Relaxed structures: NaBaBi

Films of NaBaBi with (10-10) faces were cut to different thicknesses. Each has the bulk's composition, and bare surfaces. The in-plane lattice was held at the bulk's, and all atoms relaxed.

The (10-10) surface of NaBaBi (P-62m), 7.4 Å film, relaxed in PBEsol (GPAW):
9
Lattice="8.5601 0 0 0 5.1018 0 0 0 19.201" pbc="T T F"
Ba 6.38 0 6.581
Bi 8.444 2.551 7.179
Na 3.024 2.551 7.866
Ba 0.715 0 9.6
Bi 4.35 0 9.6
Na 6.32 2.551 9.6
Na 3.024 2.551 11.335
Bi 8.444 2.551 12.022
Ba 6.38 0 12.62

The (10-10) surface of NaBaBi (P-62m), 14.8 Å film, relaxed in PBEsol (GPAW):
18
Lattice="8.5601 0 0 0 5.1018 0 0 0 26.6196" pbc="T T F"
Ba 6.379 0 6.583
Bi 8.437 2.551 7.226
Na 3.018 2.551 7.842
Bi 4.314 0 9.493
Ba 0.718 0 9.601
Na 6.328 2.551 9.633
Na 3.251 2.551 11.369
Bi 0.01 2.551 12.113
Ba 6.065 0 12.673
Ba 1.785 0 13.947
Bi 4.291 2.551 14.507
Na 7.531 2.551 15.25
Ba 4.998 0 17.019
Na 2.048 2.551 16.987
Bi 0.034 0 17.127
Na 7.298 2.551 18.777
Bi 4.157 2.551 19.393
Ba 2.099 0 20.036

The (10-10) surface of NaBaBi (P-62m), 22.3 Å film, relaxed in PBEsol (GPAW):
27
Lattice="8.5601 0 0 0 5.1018 0 0 0 34.0383" pbc="T T F"
Ba 6.371 0 6.586
Bi 8.433 2.551 7.221
Na 3.016 2.551 7.853
Bi 4.316 0 9.51
Ba 0.716 0 9.595
Na 6.33 2.551 9.635
Na 3.254 2.551 11.379
Bi 0.008 2.551 12.1
Ba 6.079 0 12.695
Ba 1.782 0 13.93
Bi 4.287 2.551 14.54
Na 7.53 2.551 15.235
Ba 4.984 0 17.019
Bi 8.556 0 17.019
Na 2.06 2.551 17.019
Na 7.53 2.551 18.803
Bi 4.287 2.551 19.498
Ba 1.782 0 20.108
Ba 6.079 0 21.343
Bi 0.008 2.551 21.939
Na 3.254 2.551 22.66
Ba 0.716 0 24.444
Na 6.33 2.551 24.403
Bi 4.316 0 24.528
Na 3.016 2.551 26.185
Bi 8.433 2.551 26.818
Ba 6.371 0 27.452
